Tetragonal EuSm2S4 from first principles

The starting structure is Materials Project mp-675037.

VASP relaxed the atoms and the lattice in PBE+U, with PBE PAW potentials (S, Sm_3, Eu), a 520 eV cutoff, Gaussian smearing of 0.05 eV, U = 6 eV on Eu f and 4×4×4 k-points along the computed cell's own vectors. The spins are collinear and spin–orbit coupling is left out, so no moment has an orbital part. An atom's moment is the part within a sphere round it, so the atoms' moments needn't add up to the cell's. In a test, a search of spin orders like the one below ended with antiparallel spins for three in four known antiferromagnets, and with parallel ones for seven in eight ferromagnets.

Computing times, on virtual CPUs of a shared Intel Xeon server
Method | k-points | Work | Runs | Total CPU time
PBE+U (VASP) | 4×4×4 | 1 cell of 14 atoms, relaxed | 5 | 8.5 h
A total includes any relaxation, mostly from another method's geometry, and further runs for band edges, spin states, other properties or references, whose cells and meshes can differ.

The 4f electrons of Sm are frozen in the core, as in Sm³⁺, so no computed moment includes theirs. By Hund's rules the free ion has 0.71 μB, from spin and orbit together, and a crystal's field can lower that. The PBE+U formation energy is against the pure elements, each relaxed by the same method. It includes the fitted corrections of Wang et al. (2021) that the Materials Project uses: −0.503 eV for each S. In a test on known compounds, such values lay typically 0.05 eV per atom from measured enthalpies, and over 0.18 in one case of ten. It doesn't show whether the crystal is stable against other compounds.

The crystal is tetragonal, I-42d (No. 122), with a = 8.600 Å, c = 8.573 Å. These and the sites are of the conventional cell, and the computed one has 14 atoms.

Element | Site | Position | Spin moment in PBE+U, without the 4f electrons of Sm (μB)
S | 16e | 0.1734, 0.5752, 0.0591 | −0.02
Sm | 8d | 0.1266, 1/4, 0.1250 | 0.00
Eu | 4b | 0, 0, 1/2 | 6.71

Net spin moment of the 14-atom cell, without the 4f electrons of Sm: PBE+U gives 14.00 μB
Formation energy: PBE+U gives −2.369 eV/atom
Volume: PBE+U gives 22.64 Å³ per atom

In PBE+U the state given has parallel spins, and a gap at the computed k-points. Its spins started with sizes of 7 μB on Eu. The crystal was first relaxed from a start with parallel spins, and two other patterns of signs were then tried at that geometry. The first state is the one given. The nearest other had antiparallel spins that cancel, and lay within 1 meV per atom of Eu of it, above or below. So small a difference leaves the true order open. The relaxation kept the symmetry of the atoms and their starting spins. Any distortions of under 0.02 Å were then averaged out.